Relaxed structures: MgAl2As2

In MgAl2As2, every Al atom was replaced by Ga, In or Tl. Each began in the structure of MgAl2As2, and the atoms and the lattice relaxed within its symmetry.

MgTl2As2 (R-3m), held on the lattice of MgAl2As2, relaxed in PBE:
{"group": "R-3m", "cell": {"a": 3.906, "c": 24.885}, "sites": [["As", "6c", 0, 0, 0.2784], ["Mg", "3a", 0, 0, 0], ["Tl", "6c", 0, 0, 0.4455]]}
